Relaxed structures: FeCo2Ni

Superlattices of FeCo2Ni and MnCo2Ni were built with (0001) interfaces. Each has n planes of Fe and then n of Mn, and n was varied. Each stands free: its atoms and lattice relaxed, so the two kinds of layer share one in-plane lattice. The two pure crystals are given unstrained, in the same structure.

FeCo2Ni (P3m1), spin-polarized, relaxed in PBEsol:
{"group": "P3m1", "cell": {"a": 2.458, "c": 8.067}, "sites": [["Co", "1a", 0, 0, 0.3732], ["Co", "1c", "2/3", "1/3", 0.131], ["Fe", "1a", 0, 0, 0.8736], ["Ni", "1c", "2/3", "1/3", 0.6222]]}

MnFeCo4Ni2 (P3m1), 2 + 2 superlattice, spin-polarized, relaxed in PBEsol:
{"group": "P3m1", "cell": {"a": 2.453, "c": 31.901}, "sites": [["Co", "1b", "1/3", "2/3", 0.0959], ["Co", "1b", "1/3", "2/3", 0.3431], ["Co", "1b", "1/3", "2/3", 0.5903], ["Co", "1b", "1/3", "2/3", 0.843], ["Co", "1c", "2/3", "1/3", 0.0347], ["Co", "1c", "2/3", "1/3", 0.2814], ["Co", "1c", "2/3", "1/3", 0.5284], ["Co", "1c", "2/3", "1/3", 0.7817], ["Fe", "1b", "1/3", "2/3", 0.7166], ["Fe", "1b", "1/3", "2/3", 0.9697], ["Mn", "1b", "1/3", "2/3", 0.2218], ["Mn", "1b", "1/3", "2/3", 0.4688], ["Ni", "1c", "2/3", "1/3", 0.1591], ["Ni", "1c", "2/3", "1/3", 0.4063], ["Ni", "1c", "2/3", "1/3", 0.6532], ["Ni", "1c", "2/3", "1/3", 0.9061]]}
